Relaxed structures: AuGeTe4

Biaxial strain was applied to AuGeTe4 in the (010) plane. Positive strain is tensile. Indices refer to the conventional cell of the ordered crystal (C2/m). The atoms and the rest of the lattice relaxed, so that the only stress is the imposed one.

AuGeTe4 (C2/m), relaxed in BEEF-vdW (VASP):
{"group": "C2/m", "cell": {"a": 13.453, "b": 4.187, "c": 7.444, "beta": 123.59}, "sites": [["Au", "2a", 0, 0, 0], ["Ge", "2d", 0, 0.5, 0.5], ["Te", "4i", 0.1333, 0, 0.4383], ["Te", "4i", 0.1614, 0.5, 0.9767]]}

AuGeTe4 (C2/m), relaxed in r2SCAN (our DFT code):
{"group": "C2/m", "cell": {"a": 12.873, "b": 4.195, "c": 7.167, "beta": 123.04}, "sites": [["Au", "2a", 0, 0, 0], ["Ge", "2d", 0, 0.5, 0.5], ["Te", "4i", 0.1391, 0, 0.4543], ["Te", "4i", 0.1527, 0.5, 0.9798]]}

AuGeTe4 (C2/m), relaxed in HSE06 (our DFT code):
{"group": "C2/m", "cell": {"a": 13.12, "b": 4.062, "c": 7.257, "beta": 123.2}, "sites": [["Au", "2a", 0, 0, 0], ["Ge", "2d", 0, 0.5, 0.5], ["Te", "4i", 0.1338, 0, 0.8251], ["Te", "4i", 0.1602, 0.5, 0.3431]]}

AuGeTe4 (C2/m), relaxed in rev-vdW-DF2 (CP2K):
{"group": "C2/m", "cell": {"a": 12.948, "b": 4.262, "c": 7.25, "beta": 123.28}, "sites": [["Au", "2a", 0, 0, 0], ["Ge", "2d", 0, 0.5, 0.5], ["Te", "4i", 0.1433, 0, 0.4624], ["Te", "4i", 0.1499, 0.5, 0.985]]}

AuGeTe4 (C2/m), -2.4% biaxial strain in the (010) plane, relaxed in PBEsol (our DFT code):
{"group": "C2/m", "cell": {"a": 12.326, "b": 4.284, "c": 6.915, "beta": 123.59}, "sites": [["Au", "2a", 0, 0, 0], ["Ge", "2d", 0, 0.5, 0.5], ["Te", "4i", 0.1464, 0, 0.475], ["Te", "4i", 0.1484, 0.5, 0.9865]]}

AuGeTe4 (C2/m), -2.4% biaxial strain in the (010) plane, relaxed in BEEF-vdW (VASP):
{"group": "C2/m", "cell": {"a": 13.13, "b": 4.269, "c": 7.266, "beta": 123.58}, "sites": [["Au", "2a", 0, 0, 0], ["Ge", "2d", 0, 0.5, 0.5], ["Te", "4i", 0.1381, 0, 0.8246], ["Te", "4i", 0.1575, 0.5, 0.3333]]}

AuGeTe4 (C2/m), -2.4% biaxial strain in the (010) plane, relaxed in r2SCAN (our DFT code):
{"group": "C2/m", "cell": {"a": 12.561, "b": 4.294, "c": 6.994, "beta": 123.03}, "sites": [["Au", "2a", 0, 0, 0], ["Ge", "2d", 0, 0.5, 0.5], ["Te", "4i", 0.1433, 0, 0.4675], ["Te", "4i", 0.1494, 0.5, 0.9835]]}

AuGeTe4 (C2/m), -2.4% biaxial strain in the (010) plane, relaxed in HSE06 (our DFT code):
{"group": "C2/m", "cell": {"a": 12.809, "b": 4.158, "c": 7.086, "beta": 123.2}, "sites": [["Au", "2a", 0, 0, 0], ["Ge", "2d", 0, 0.5, 0.5], ["Te", "4i", 0.1388, 0, 0.8214], ["Te", "4i", 0.155, 0.5, 0.3283]]}

AuGeTe4 (C2/m), -2.4% biaxial strain in the (010) plane, relaxed in rev-vdW-DF2 (CP2K):
{"group": "C2/m", "cell": {"a": 12.636, "b": 4.368, "c": 7.075, "beta": 123.28}, "sites": [["Au", "2a", 0, 0, 0], ["Ge", "2d", 0, 0.5, 0.5], ["Te", "4i", 0.1451, 0, 0.4698], ["Te", "4i", 0.149, 0.5, 0.9871]]}

AuGeTe4 (C2/m), -1.2% biaxial strain in the (010) plane, relaxed in PBEsol (our DFT code):
{"group": "C2/m", "cell": {"a": 12.478, "b": 4.229, "c": 7.0, "beta": 123.59}, "sites": [["Au", "2a", 0, 0, 0], ["Ge", "2d", 0, 0.5, 0.5], ["Te", "4i", 0.1462, 0, 0.4728], ["Te", "4i", 0.1486, 0.5, 0.9858]]}

AuGeTe4 (C2/m), -1.2% biaxial strain in the (010) plane, relaxed in BEEF-vdW (VASP):
{"group": "C2/m", "cell": {"a": 13.292, "b": 4.225, "c": 7.356, "beta": 123.58}, "sites": [["Au", "2a", 0, 0, 0], ["Ge", "2d", 0, 0.5, 0.5], ["Te", "4i", 0.1355, 0, 0.8267], ["Te", "4i", 0.1601, 0.5, 0.3409]]}

AuGeTe4 (C2/m), -1.2% biaxial strain in the (010) plane, relaxed in r2SCAN (our DFT code):
{"group": "C2/m", "cell": {"a": 12.716, "b": 4.241, "c": 7.08, "beta": 123.03}, "sites": [["Au", "2a", 0, 0, 0], ["Ge", "2d", 0, 0.5, 0.5], ["Te", "4i", 0.1415, 0, 0.4615], ["Te", "4i", 0.1507, 0.5, 0.9818]]}

AuGeTe4 (C2/m), -1.2% biaxial strain in the (010) plane, relaxed in HSE06 (our DFT code):
{"group": "C2/m", "cell": {"a": 12.967, "b": 4.103, "c": 7.174, "beta": 123.2}, "sites": [["Au", "2a", 0, 0, 0], ["Ge", "2d", 0, 0.5, 0.5], ["Te", "4i", 0.1358, 0, 0.8242], ["Te", "4i", 0.1592, 0.5, 0.3386]]}

AuGeTe4 (C2/m), -1.2% biaxial strain in the (010) plane, relaxed in rev-vdW-DF2 (CP2K):
{"group": "C2/m", "cell": {"a": 12.792, "b": 4.313, "c": 7.162, "beta": 123.28}, "sites": [["Au", "2a", 0, 0, 0], ["Ge", "2d", 0, 0.5, 0.5], ["Te", "4i", 0.1445, 0, 0.4667], ["Te", "4i", 0.1492, 0.5, 0.9862]]}

AuGeTe4 (C2/m), +1.2% biaxial strain in the (010) plane, relaxed in PBEsol (our DFT code):
{"group": "C2/m", "cell": {"a": 12.781, "b": 4.123, "c": 7.17, "beta": 123.59}, "sites": [["Au", "2a", 0, 0, 0], ["Ge", "2d", 0, 0.5, 0.5], ["Te", "4i", 0.1447, 0, 0.4663], ["Te", "4i", 0.1493, 0.5, 0.9837]]}

AuGeTe4 (C2/m), +1.2% biaxial strain in the (010) plane, relaxed in BEEF-vdW (VASP):
{"group": "C2/m", "cell": {"a": 13.615, "b": 4.14, "c": 7.534, "beta": 123.58}, "sites": [["Au", "2a", 0, 0, 0], ["Ge", "2d", 0, 0.5, 0.5], ["Te", "4i", 0.1305, 0, 0.8282], ["Te", "4i", 0.162, 0.5, 0.3504]]}

AuGeTe4 (C2/m), +1.2% biaxial strain in the (010) plane, relaxed in r2SCAN (our DFT code):
{"group": "C2/m", "cell": {"a": 13.024, "b": 4.151, "c": 7.252, "beta": 123.03}, "sites": [["Au", "2a", 0, 0, 0], ["Ge", "2d", 0, 0.5, 0.5], ["Te", "4i", 0.1363, 0, 0.4464], ["Te", "4i", 0.1551, 0.5, 0.9774]]}

AuGeTe4 (C2/m), +1.2% biaxial strain in the (010) plane, relaxed in HSE06 (our DFT code):
{"group": "C2/m", "cell": {"a": 13.282, "b": 4.022, "c": 7.348, "beta": 123.2}, "sites": [["Au", "2a", 0, 0, 0], ["Ge", "2d", 0, 0.5, 0.5], ["Te", "4i", 0.1308, 0, 0.8245], ["Te", "4i", 0.1609, 0.5, 0.3475]]}

AuGeTe4 (C2/m), +1.2% biaxial strain in the (010) plane, relaxed in rev-vdW-DF2 (CP2K):
{"group": "C2/m", "cell": {"a": 13.103, "b": 4.215, "c": 7.336, "beta": 123.28}, "sites": [["Au", "2a", 0, 0, 0], ["Ge", "2d", 0, 0.5, 0.5], ["Te", "4i", 0.1418, 0, 0.4573], ["Te", "4i", 0.1506, 0.5, 0.9834]]}

AuGeTe4 (C2/m), +2.4% biaxial strain in the (010) plane, relaxed in PBEsol (our DFT code) (doubtful):
{"group": "C2/m", "cell": {"a": 12.932, "b": 4.072, "c": 7.255, "beta": 123.59}, "sites": [["Au", "2a", 0, 0, 0], ["Ge", "2d", 0, 0.5, 0.5], ["Te", "4i", 0.1427, 0, 0.4596], ["Te", "4i", 0.151, 0.5, 0.982]]}

AuGeTe4 (C2/m), +2.4% biaxial strain in the (010) plane, relaxed in BEEF-vdW (VASP):
{"group": "C2/m", "cell": {"a": 13.776, "b": 4.111, "c": 7.624, "beta": 123.58}, "sites": [["Au", "2a", 0, 0, 0], ["Ge", "2d", 0, 0.5, 0.5], ["Te", "4i", 0.1281, 0, 0.8285], ["Te", "4i", 0.1629, 0.5, 0.3547]]}

AuGeTe4 (C2/m), +2.4% biaxial strain in the (010) plane, relaxed in r2SCAN (our DFT code):
{"group": "C2/m", "cell": {"a": 13.179, "b": 4.105, "c": 7.338, "beta": 123.03}, "sites": [["Au", "2a", 0, 0, 0], ["Ge", "2d", 0, 0.5, 0.5], ["Te", "4i", 0.1332, 0, 0.4388], ["Te", "4i", 0.1574, 0.5, 0.9745]]}

AuGeTe4 (C2/m), +2.4% biaxial strain in the (010) plane, relaxed in HSE06 (our DFT code):
{"group": "C2/m", "cell": {"a": 13.439, "b": 3.987, "c": 7.435, "beta": 123.2}, "sites": [["Au", "2a", 0, 0, 0], ["Ge", "2d", 0, 0.5, 0.5], ["Te", "4i", 0.1273, 0, 0.8234], ["Te", "4i", 0.1616, 0.5, 0.3519]]}

AuGeTe4 (C2/m), +2.4% biaxial strain in the (010) plane, relaxed in rev-vdW-DF2 (CP2K):
{"group": "C2/m", "cell": {"a": 13.258, "b": 4.169, "c": 7.423, "beta": 123.28}, "sites": [["Au", "2a", 0, 0, 0], ["Ge", "2d", 0, 0.5, 0.5], ["Te", "4i", 0.1389, 0, 0.4483], ["Te", "4i", 0.154, 0.5, 0.9809]]}

AuGeTe4 (C2/m), +2.4% biaxial strain in the (010) plane, other dimensions held, relaxed in PBEsol (our DFT code) (doubtful):
{"group": "C2/m", "cell": {"a": 12.932, "b": 4.175, "c": 7.255, "beta": 123.59}, "sites": [["Au", "2a", 0, 0, 0], ["Ge", "2d", 0, 0.5, 0.5], ["Te", "4i", 0.1416, 0, 0.458], ["Te", "4i", 0.1507, 0.5, 0.9823]]}

AuGeTe4 (C2/m), +2.4% biaxial strain in the (010) plane, other dimensions held, relaxed in BEEF-vdW (VASP):
{"group": "C2/m", "cell": {"a": 13.776, "b": 4.186, "c": 7.624, "beta": 123.58}, "sites": [["Au", "2a", 0, 0, 0], ["Ge", "2d", 0, 0.5, 0.5], ["Te", "4i", 0.1269, 0, 0.8278], ["Te", "4i", 0.1642, 0.5, 0.3568]]}

AuGeTe4 (C2/m), +2.4% biaxial strain in the (010) plane, other dimensions held, relaxed in r2SCAN (our DFT code):
{"group": "C2/m", "cell": {"a": 13.179, "b": 4.196, "c": 7.338, "beta": 123.03}, "sites": [["Au", "2a", 0, 0, 0], ["Ge", "2d", 0, 0.5, 0.5], ["Te", "4i", 0.1322, 0, 0.4375], ["Te", "4i", 0.1582, 0.5, 0.9753]]}

AuGeTe4 (C2/m), +2.4% biaxial strain in the (010) plane, other dimensions held, relaxed in HSE06 (our DFT code):
{"group": "C2/m", "cell": {"a": 13.439, "b": 4.061, "c": 7.435, "beta": 123.2}, "sites": [["Au", "2a", 0, 0, 0], ["Ge", "2d", 0, 0.5, 0.5], ["Te", "4i", 0.1268, 0, 0.8232], ["Te", "4i", 0.1626, 0.5, 0.3533]]}

AuGeTe4 (C2/m), +2.4% biaxial strain in the (010) plane, other dimensions held, relaxed in rev-vdW-DF2 (CP2K):
{"group": "C2/m", "cell": {"a": 13.258, "b": 4.262, "c": 7.423, "beta": 123.28}, "sites": [["Au", "2a", 0, 0, 0], ["Ge", "2d", 0, 0.5, 0.5], ["Te", "4i", 0.138, 0, 0.4469], ["Te", "4i", 0.1543, 0.5, 0.9814]]}
